Relaxed structures: LaInO3

In LaInO3, every In atom was replaced by Ga or Lu. Each began in the structure of LaInO3, and the atoms and the lattice relaxed within its symmetry.

LaGaO3 (Pnma), relaxed in PBE (VASP):
{"group": "Pnma", "cell": {"a": 5.595, "b": 7.883, "c": 5.561}, "sites": [["Ga", "4b", 0, 0, 0.5], ["La", "4c", 0.0343, 0.75, 0.992], ["O", "4c", 0.016, 0.25, 0.5775], ["O", "8d", 0.2149, 0.0417, 0.2159]]}

LaLuO3 (Pnma), held on the lattice of LaInO3, relaxed in PBE (VASP):
{"group": "Pnma", "cell": {"a": 6.011, "b": 8.346, "c": 5.77}, "sites": [["La", "4c", 0.0498, 0.75, 0.9849], ["Lu", "4b", 0, 0, 0.5], ["O", "4c", 0.0501, 0.25, 0.6197], ["O", "8d", 0.1968, 0.0635, 0.1945]]}
